Relaxed structures: ZrNCl

Biaxial strain was applied to a sheet of ZrNCl in its plane. Positive strain is tensile. Only the atoms relaxed in the strained cells.

A sheet of ZrNCl, -2.4% biaxial strain in its plane, relaxed in PBEsol (VASP):
6
Lattice="0 -4.0174 0 3.4266 0 0 0 0 18.5097" pbc="T T F"
Cl 1.713 -2.009 6.388
Zr 0 -2.009 8.323
N 0 0 8.94
N 1.713 -2.009 9.57
Zr 1.713 0 10.187
Cl 0 0 12.122

A sheet of ZrNCl, -1.2% biaxial strain in its plane, relaxed in PBEsol (VASP):
6
Lattice="0 -4.0668 0 3.4688 0 0 0 0 18.5097" pbc="T T F"
Cl 1.734 -2.033 6.418
Zr 0 -2.033 8.344
N 0 0 8.938
N 1.734 -2.033 9.572
Zr 1.734 0 10.166
Cl 0 0 12.091

A sheet of ZrNCl, +1.2% biaxial strain in its plane, relaxed in PBEsol (VASP):
6
Lattice="0 -4.1655 0 3.553 0 0 0 0 18.5097" pbc="T T F"
Cl 1.777 -2.083 6.478
Zr 0 -2.083 8.385
N 0 0 8.935
N 1.777 -2.083 9.574
Zr 1.777 0 10.125
Cl 0 0 12.032

A sheet of ZrNCl, +2.4% biaxial strain in its plane, relaxed in PBEsol (VASP):
6
Lattice="0 -4.2149 0 3.5952 0 0 0 0 18.5097" pbc="T T F"
Cl 1.798 -2.107 6.506
Zr 0 -2.107 8.406
N 0 0 8.934
N 1.798 -2.107 9.575
Zr 1.798 0 10.104
Cl 0 0 12.003
